Trigonal Ga3Al2N4P from first principles

The starting structure is that of GaN (F-43m), with 2/5 of the Ga replaced by Al and 1/5 of the N replaced by P in one ordered arrangement.

The geometry is from r2SCAN (our DFT code, 500 eV cutoff) under symmetry constraints. Values from the hybrid HSE06 (our DFT code), PBEsol (our DFT code) and the machine-learned potential PET-OMAD-S follow a separate relaxation.

Computing times, on virtual CPUs of a shared AMD EPYC server
Method | k-points | One run
r2SCAN (our DFT code) | 11×11×11 | 2.2 min on 1 CPU
PBEsol (our DFT code) | 11×11×11 | 1.7 min on 1 CPU
v2-sregTM (VASP) | 11×11×11 | not given
r2SCAN+D3(BJ) (our DFT code) | 11×11×11 | 1.7 min on 1 CPU
HSE06 (our DFT code) | 10×10×10 | 73 s on 16 CPUs
HSE12 (our DFT code) | 10×10×10 | 81 s on 16 CPUs
PET-OMAD-S | n/a | under 1 s on 1 CPU
One run is the wall time to compute the 10-atom cell from scratch, at fixed geometry with those k-points, plus any analysis of its bands, orbitals and charges, which differs between methods.

The formation energy's elemental references include orthorhombic P. HSE06 tends to make a metal's bands too wide and its moments too large, so a GGA is often nearer to measurement. The density of states is a broadened average over interpolated bands, and can be 20% or more from the value at the Fermi level itself.

The crystal is trigonal (R3m). Its primitive cell in fractional coordinates:
a, b, c = 3.259, 3.259, 13.711 Å; α, β, γ = 96.83°, 96.83°, 60°
N 0.6538 0.6538 0.9615
N 0.257 0.257 0.771
N 0.4416 0.4416 0.3248
N 0.0477 0.0477 0.1431
Al 0.0011 0.0011 0.0033
Al 0.3952 0.3952 0.1855
P 0.848 0.848 0.5441
Ga 0.6056 0.6056 0.8169
Ga 0.2095 0.2095 0.6284
Ga 0.7905 0.7905 0.3715

At 0 K, r2SCAN finds no imaginary vibration at the zone centre.

Property | r2SCAN | HSE06 | PBEsol | PET-OMAD-S
Formation energy (eV/atom) | −0.788 | −0.690 | −0.701 | −0.744
Volume per atom (Å³) | 12.49 | 12.49 | 12.47 | 12.42
Bulk modulus (GPa) | n/a | n/a | n/a | 153
Density of states at E_F (states/eV per atom) | 0.06 | 0.05 | 0.07 | n/a
Highest phonon at Γ (cm⁻¹) | 754 | n/a | 716 | 739

It has no band gap in r2SCAN. It has none in HSE06 or HSE12 either.